Relaxed structures: Cd7Se2Te5

One point defect at a time was put into Cd7Se2Te5: Cd vacancy (site 1 of 7); Cd vacancy (site 2 of 7); H interstitial. The perfect cell has 42 atoms. Its lattice was held, and the atoms relaxed.

A neutral Cd vacancy (site 1 of 7) in Cd7Se2Te5 (R3m), 42-atom cell, relaxed in r2SCAN:
41
Lattice="0 -7.8874 0 -6.8307 -3.9437 0 0 2.6291 -26.001" pbc="T T T"
Cd -4.554 -5.26 -25.875
Cd -2.277 -1.317 -25.875
Te -4.748 -8.002 -25.105
Te -2.083 -4.058 -25.105
Te 0 0.222 -25.104
Cd -4.548 -7.884 -22.317
Cd -2.283 -3.941 -22.317
Cd 0 -0.007 -22.316
Te -2.277 -6.573 -21.23
Te -4.553 -2.63 -21.23
Te 0 -2.63 -21.229
Cd -2.281 -6.576 -18.386
Cd -4.549 -2.632 -18.386
Cd 0 -2.625 -18.386
Se -4.554 -5.259 -17.609
Se 0 -5.259 -17.62
Se -2.277 -1.315 -17.609
Cd 0 -5.259 -14.957
Cd -4.554 -5.258 -14.947
Cd -2.277 -1.314 -14.947
Te -4.556 -7.888 -13.923
Te -2.275 -3.944 -13.923
Te 0 0.002 -13.921
Cd -4.555 -7.887 -11.072
Cd -2.276 -3.943 -11.072
Cd 0 0.002 -11.07
Se -2.278 -6.571 -10.305
Se -4.552 -2.627 -10.305
Se 0 -2.628 -10.305
Cd -2.275 -6.572 -7.637
Cd -4.555 -2.629 -7.637
Cd 0 -2.625 -7.637
Te -4.555 -5.256 -6.605
Te 0 -5.259 -6.606
Te -2.275 -1.312 -6.605
Cd 0 -5.363 -3.742
Cd -4.644 -5.207 -3.742
Cd -2.186 -1.263 -3.742
Te -4.554 -7.888 -2.785
Te -2.277 -3.944 -2.785
Te 0 0 -2.549

A neutral Cd vacancy (site 1 of 7) in Cd7Se2Te5 (R3m), 42-atom cell, relaxed in PBEsol:
41
Lattice="0 -7.8129 0 -6.7662 -3.9065 0 0 2.6043 -25.7372" pbc="T T T"
Cd -4.511 -5.209 -25.589
Cd -2.255 -1.303 -25.589
Te -4.747 -7.95 -24.89
Te -2.019 -4.043 -24.89
Te 0 0.272 -24.888
Cd -4.51 -7.813 -22.127
Cd -2.256 -3.906 -22.127
Cd 0 -0.001 -22.125
Te -2.26 -6.514 -21.046
Te -4.506 -2.607 -21.046
Te 0 -2.6 -21.046
Cd -2.261 -6.515 -18.225
Cd -4.505 -2.609 -18.225
Cd 0 -2.6 -18.225
Se 0 -5.21 -17.462
Se -4.511 -5.21 -17.447
Se -2.255 -1.303 -17.447
Cd -4.512 -5.209 -14.804
Cd 0 -5.211 -14.818
Cd -2.255 -1.302 -14.804
Te -4.513 -7.815 -13.784
Te -2.253 -3.908 -13.784
Te 0 0.002 -13.779
Cd -4.512 -7.814 -10.956
Cd -2.254 -3.907 -10.956
Cd 0 0.001 -10.95
Se -2.258 -6.51 -10.186
Se -4.508 -2.604 -10.186
Se 0 -2.606 -10.186
Cd -2.257 -6.509 -7.536
Cd -4.509 -2.603 -7.536
Cd 0 -2.605 -7.536
Te -4.516 -5.205 -6.506
Te 0 -5.214 -6.506
Te -2.25 -1.298 -6.506
Cd 0 -5.318 -3.67
Cd -4.609 -5.15 -3.67
Cd -2.157 -1.244 -3.67
Te -4.51 -7.811 -2.739
Te -2.256 -3.905 -2.739
Te 0 0.003 -2.445

A neutral Cd vacancy (site 2 of 7) in Cd7Se2Te5 (R3m), 42-atom cell, relaxed in r2SCAN:
41
Lattice="0 -7.8874 0 -6.8307 -3.9437 0 0 2.6291 -26.001" pbc="T T T"
Te -4.554 -7.889 -25.066
Te -2.276 -3.946 -25.066
Te -0.001 -0.002 -25.066
Cd -4.554 -7.883 -22.235
Cd -2.271 -3.949 -22.235
Cd -0.006 -0.005 -22.235
Te -2.277 -6.574 -21.191
Te -4.554 -2.631 -21.206
Te 0 -2.631 -21.191
Cd -2.277 -6.573 -18.336
Cd -4.554 -2.63 -18.346
Cd 0 -2.629 -18.336
Se -6.829 -9.203 -17.579
Se -4.554 -5.257 -17.577
Se -2.278 -1.315 -17.579
Cd -6.829 -9.201 -14.906
Cd -4.554 -5.255 -14.903
Cd -2.278 -1.314 -14.906
Te -4.554 -7.886 -13.885
Te -2.275 -3.942 -13.885
Te -0.002 0.002 -13.885
Cd -4.554 -7.884 -11.02
Cd -6.83 -3.942 -11.02
Cd -2.278 -3.942 -11.02
Se -6.828 -6.569 -10.273
Se -2.28 -6.569 -10.273
Se -4.554 -2.63 -10.273
Cd -6.736 -6.517 -7.59
Cd -2.371 -6.517 -7.59
Cd -4.554 -2.736 -7.591
Te 0 -5.257 -6.626
Te -2.277 -1.314 -6.626
Te -4.554 -5.257 -6.381
Cd -6.83 -9.204 -3.729
Cd -2.278 -1.317 -3.729
Te -4.554 -7.666 -2.947
Te -6.638 -4.058 -2.948
Te -2.47 -4.058 -2.948
Cd -4.554 -7.896 -0.161
Cd -2.271 -3.942 -0.162
Cd -0.006 0.002 -0.162

A neutral Cd vacancy (site 2 of 7) in Cd7Se2Te5 (R3m), 42-atom cell, relaxed in PBEsol:
41
Lattice="0 -7.8129 0 -6.7662 -3.9065 0 0 2.6043 -25.7372" pbc="T T T"
Te -4.511 -7.809 -24.841
Te -2.25 -3.912 -24.841
Te -0.006 -0.005 -24.841
Cd -4.511 -7.807 -22.037
Cd -2.249 -3.912 -22.037
Cd -0.007 -0.005 -22.037
Te -2.256 -6.512 -20.994
Te -4.511 -2.606 -21.014
Te 0 -2.605 -20.994
Cd -6.764 -6.51 -18.162
Cd -2.257 -6.51 -18.162
Cd -4.511 -2.606 -18.176
Se -6.764 -9.116 -17.406
Se -4.511 -5.206 -17.396
Se -2.257 -1.303 -17.406
Cd -6.764 -9.114 -14.753
Cd -2.257 -1.302 -14.753
Cd -4.511 -5.205 -14.74
Te -4.511 -7.813 -13.73
Te -2.251 -3.903 -13.73
Te -0.004 0.003 -13.73
Cd -4.511 -7.814 -10.888
Cd -2.253 -3.903 -10.887
Cd -0.002 0.003 -10.887
Se -6.759 -6.504 -10.138
Se -2.263 -6.504 -10.138
Se -4.511 -2.611 -10.138
Cd -6.663 -6.451 -7.474
Cd -2.358 -6.451 -7.474
Cd -4.511 -2.721 -7.474
Te 0 -5.208 -6.54
Te -2.255 -1.301 -6.54
Te -4.511 -5.207 -6.23
Cd 0.001 -5.211 -3.669
Cd -2.256 -1.305 -3.669
Te -4.511 -7.542 -2.954
Te -6.53 -4.045 -2.955
Te -2.491 -4.045 -2.955
Cd -4.511 -7.815 -0.192
Cd -2.255 -3.908 -0.194
Cd 0 -0.002 -0.194

A neutral H interstitial in Cd7Se2Te5 (R3m), 42-atom cell, spin-polarized, relaxed in r2SCAN:
43
Lattice="-0.0002 -7.8874 0 -6.8308 -3.9439 -0.0001 -0.0005 2.6291 -26.001" pbc="T T T"
Te -6.778 -3.972 -25.069
Te -4.508 -7.912 -25.044
Te -2.232 -3.967 -25.043
Cd -6.757 -3.984 -22.256
Cd -4.462 -7.949 -22.225
Cd -2.176 -3.99 -22.224
Te -6.738 -6.61 -21.222
Te -2.188 -6.622 -21.232
Te -4.474 -2.688 -21.222
Cd -1.991 -6.735 -18.394
Cd -0.121 -2.72 -18.416
Cd -4.533 -2.475 -18.416
H -3.689 -5.754 -17.852
Se -6.751 -9.169 -17.555
Se -2.263 -1.396 -17.555
Se -5.039 -4.975 -17.419
Cd -0.024 -5.235 -14.898
Cd -2.307 -1.301 -14.898
Cd -4.646 -5.203 -14.758
Te -4.582 -7.865 -13.909
Te -2.308 -3.927 -13.909
Te -0.093 0.057 -13.835
Cd -4.578 -7.872 -11.053
Cd -2.301 -3.926 -11.053
Cd -0.043 0.028 -10.994
Se -2.319 -6.546 -10.319
Se -4.577 -2.611 -10.341
Se -0.025 -2.615 -10.342
Cd -2.295 -6.559 -7.669
Cd -4.558 -2.619 -7.69
Cd -0.008 -2.628 -7.691
Te -0.005 -5.254 -6.691
Te -4.571 -5.246 -6.685
Te -2.28 -1.309 -6.692
Cd -6.81 -9.211 -3.871
Cd -4.538 -5.265 -3.866
Cd -2.254 -1.327 -3.874
Te -4.53 -7.898 -2.875
Te -6.812 -3.951 -2.867
Te -2.256 -3.955 -2.87
Cd -4.499 -7.917 -0.058
Cd -2.235 -3.969 -0.051
Cd -6.786 -3.963 -0.048

A neutral H interstitial in Cd7Se2Te5 (R3m), 42-atom cell, spin-polarized, relaxed in PBEsol:
43
Lattice="-0.0002 -7.8129 0 -6.7663 -3.9066 -0.0001 -0.0004 2.6043 -25.7372" pbc="T T T"
Te -4.478 -7.831 -24.793
Te -6.726 -3.928 -24.815
Te -2.222 -3.923 -24.791
Cd -4.448 -7.871 -22.007
Cd -6.712 -3.935 -22.034
Cd -2.172 -3.929 -22.006
Te -6.69 -6.535 -21.007
Te -2.194 -6.544 -21.032
Te -4.45 -2.654 -21.007
Cd -1.93 -6.696 -18.246
Cd -0.121 -2.698 -18.225
Cd -4.488 -2.449 -18.226
H -3.639 -5.709 -17.722
Se -6.699 -9.093 -17.374
Se -2.239 -1.368 -17.373
Se -4.966 -4.943 -17.261
Cd -0.021 -5.192 -14.728
Cd -2.277 -1.288 -14.728
Cd -4.581 -5.165 -14.615
Te -4.534 -7.796 -13.757
Te -2.279 -3.891 -13.758
Te -0.073 0.045 -13.694
Cd -4.527 -7.801 -10.922
Cd -2.272 -3.895 -10.922
Cd -0.031 0.02 -10.871
Se -2.286 -6.491 -10.214
Se -4.526 -2.59 -10.234
Se -0.017 -2.595 -10.234
Cd -2.266 -6.502 -7.587
Cd -4.51 -2.598 -7.606
Cd -0.002 -2.605 -7.607
Te -4.521 -5.2 -6.613
Te 0 -5.207 -6.617
Te -2.254 -1.3 -6.619
Cd -6.75 -9.121 -3.83
Cd -4.499 -5.213 -3.826
Cd -2.238 -1.311 -3.832
Te -4.492 -7.821 -2.844
Te -6.753 -3.911 -2.838
Te -2.24 -3.915 -2.84
Cd -4.469 -7.835 -0.059
Cd -6.734 -3.92 -0.051
Cd -2.225 -3.925 -0.054
